Relaxed structures: Mg6NiPtPd4

A uniaxial stress strained Mg6NiPtPd4 along [001]. Positive strain is tensile. The atoms and the rest of the lattice relaxed, so that the only stress is the imposed one.

Mg6NiPtPd4 (I4/mmm), -1.6% uniaxial strain along [001], relaxed in r2SCAN:
{"group": "I4/mmm", "cell": {"a": 4.287, "c": 19.965}, "sites": [["Mg", "4d", 0, 0.5, 0.25], ["Mg", "8g", 0, 0.5, 0.0808], ["Ni", "2b", 0, 0, 0.5], ["Pd", "4e", 0, 0, 0.1661], ["Pd", "4e", 0, 0, 0.3346], ["Pt", "2a", 0, 0, 0]]}

Mg6NiPtPd4 (I4/mmm), -1.6% uniaxial strain along [001], relaxed in PBEsol:
{"group": "I4/mmm", "cell": {"a": 4.252, "c": 20.089}, "sites": [["Mg", "4d", 0, 0.5, 0.25], ["Mg", "8g", 0, 0.5, 0.081], ["Ni", "2b", 0, 0, 0.5], ["Pd", "4e", 0, 0, 0.166], ["Pd", "4e", 0, 0, 0.3345], ["Pt", "2a", 0, 0, 0]]}

Mg6NiPtPd4 (I4/mmm), -1.6% uniaxial strain along [001], relaxed in HSE06:
{"group": "I4/mmm", "cell": {"a": 4.286, "c": 20.082}, "sites": [["Mg", "4d", 0, 0.5, 0.25], ["Mg", "8g", 0, 0.5, 0.0808], ["Ni", "2b", 0, 0, 0.5], ["Pd", "4e", 0, 0, 0.1658], ["Pd", "4e", 0, 0, 0.3342], ["Pt", "2a", 0, 0, 0]]}

Mg6NiPtPd4 (I4/mmm), -0.8% uniaxial strain along [001], relaxed in r2SCAN:
{"group": "I4/mmm", "cell": {"a": 4.272, "c": 20.127}, "sites": [["Mg", "4d", 0, 0.5, 0.25], ["Mg", "8g", 0, 0.5, 0.0809], ["Ni", "2b", 0, 0, 0.5], ["Pd", "4e", 0, 0, 0.1661], ["Pd", "4e", 0, 0, 0.3346], ["Pt", "2a", 0, 0, 0]]}

Mg6NiPtPd4 (I4/mmm), -0.8% uniaxial strain along [001], relaxed in PBEsol:
{"group": "I4/mmm", "cell": {"a": 4.238, "c": 20.252}, "sites": [["Mg", "4d", 0, 0.5, 0.25], ["Mg", "8g", 0, 0.5, 0.0811], ["Ni", "2b", 0, 0, 0.5], ["Pd", "4e", 0, 0, 0.166], ["Pd", "4e", 0, 0, 0.3344], ["Pt", "2a", 0, 0, 0]]}

Mg6NiPtPd4 (I4/mmm), -0.8% uniaxial strain along [001], relaxed in HSE06:
{"group": "I4/mmm", "cell": {"a": 4.272, "c": 20.245}, "sites": [["Mg", "4d", 0, 0.5, 0.25], ["Mg", "8g", 0, 0.5, 0.0808], ["Ni", "2b", 0, 0, 0.5], ["Pd", "4e", 0, 0, 0.1658], ["Pd", "4e", 0, 0, 0.3342], ["Pt", "2a", 0, 0, 0]]}

Mg6NiPtPd4 (I4/mmm), +0.8% uniaxial strain along [001], relaxed in r2SCAN:
{"group": "I4/mmm", "cell": {"a": 4.245, "c": 20.452}, "sites": [["Mg", "4d", 0, 0.5, 0.25], ["Mg", "8g", 0, 0.5, 0.0809], ["Ni", "2b", 0, 0, 0.5], ["Pd", "4e", 0, 0, 0.1661], ["Pd", "4e", 0, 0, 0.3346], ["Pt", "2a", 0, 0, 0]]}

Mg6NiPtPd4 (I4/mmm), +0.8% uniaxial strain along [001], relaxed in PBEsol:
{"group": "I4/mmm", "cell": {"a": 4.211, "c": 20.579}, "sites": [["Mg", "4d", 0, 0.5, 0.25], ["Mg", "8g", 0, 0.5, 0.0811], ["Ni", "2b", 0, 0, 0.5], ["Pd", "4e", 0, 0, 0.166], ["Pd", "4e", 0, 0, 0.3345], ["Pt", "2a", 0, 0, 0]]}

Mg6NiPtPd4 (I4/mmm), +0.8% uniaxial strain along [001], relaxed in HSE06:
{"group": "I4/mmm", "cell": {"a": 4.248, "c": 20.571}, "sites": [["Mg", "4d", 0, 0.5, 0.25], ["Mg", "8g", 0, 0.5, 0.0808], ["Ni", "2b", 0, 0, 0.5], ["Pd", "4e", 0, 0, 0.1658], ["Pd", "4e", 0, 0, 0.3343], ["Pt", "2a", 0, 0, 0]]}

Mg6NiPtPd4 (I4/mmm), +1.6% uniaxial strain along [001], relaxed in r2SCAN:
{"group": "I4/mmm", "cell": {"a": 4.233, "c": 20.614}, "sites": [["Mg", "4d", 0, 0.5, 0.25], ["Mg", "8g", 0, 0.5, 0.0809], ["Ni", "2b", 0, 0, 0.5], ["Pd", "4e", 0, 0, 0.1662], ["Pd", "4e", 0, 0, 0.3347], ["Pt", "2a", 0, 0, 0]]}

Mg6NiPtPd4 (I4/mmm), +1.6% uniaxial strain along [001], relaxed in PBEsol:
{"group": "I4/mmm", "cell": {"a": 4.199, "c": 20.742}, "sites": [["Mg", "4d", 0, 0.5, 0.25], ["Mg", "8g", 0, 0.5, 0.0811], ["Ni", "2b", 0, 0, 0.5], ["Pd", "4e", 0, 0, 0.1661], ["Pd", "4e", 0, 0, 0.3345], ["Pt", "2a", 0, 0, 0]]}

Mg6NiPtPd4 (I4/mmm), +1.6% uniaxial strain along [001], relaxed in HSE06:
{"group": "I4/mmm", "cell": {"a": 4.237, "c": 20.735}, "sites": [["Mg", "4d", 0, 0.5, 0.25], ["Mg", "8g", 0, 0.5, 0.0808], ["Ni", "2b", 0, 0, 0.5], ["Pd", "4e", 0, 0, 0.1658], ["Pd", "4e", 0, 0, 0.3343], ["Pt", "2a", 0, 0, 0]]}

Mg6NiPtPd4 (I4/mmm), +1.6% uniaxial strain along [001], other dimensions held, relaxed in r2SCAN:
{"group": "I4/mmm", "cell": {"a": 4.258, "c": 20.614}, "sites": [["Mg", "4d", 0, 0.5, 0.25], ["Mg", "8g", 0, 0.5, 0.0808], ["Ni", "2b", 0, 0, 0.5], ["Pd", "4e", 0, 0, 0.1662], ["Pd", "4e", 0, 0, 0.3347], ["Pt", "2a", 0, 0, 0]]}

Mg6NiPtPd4 (I4/mmm), +1.6% uniaxial strain along [001], other dimensions held, relaxed in PBEsol:
{"group": "I4/mmm", "cell": {"a": 4.224, "c": 20.742}, "sites": [["Mg", "4d", 0, 0.5, 0.25], ["Mg", "8g", 0, 0.5, 0.0811], ["Ni", "2b", 0, 0, 0.5], ["Pd", "4e", 0, 0, 0.166], ["Pd", "4e", 0, 0, 0.3345], ["Pt", "2a", 0, 0, 0]]}

Mg6NiPtPd4 (I4/mmm), +1.6% uniaxial strain along [001], other dimensions held, relaxed in HSE06:
{"group": "I4/mmm", "cell": {"a": 4.26, "c": 20.735}, "sites": [["Mg", "4d", 0, 0.5, 0.25], ["Mg", "8g", 0, 0.5, 0.0807], ["Ni", "2b", 0, 0, 0.5], ["Pd", "4e", 0, 0, 0.1658], ["Pd", "4e", 0, 0, 0.3343], ["Pt", "2a", 0, 0, 0]]}
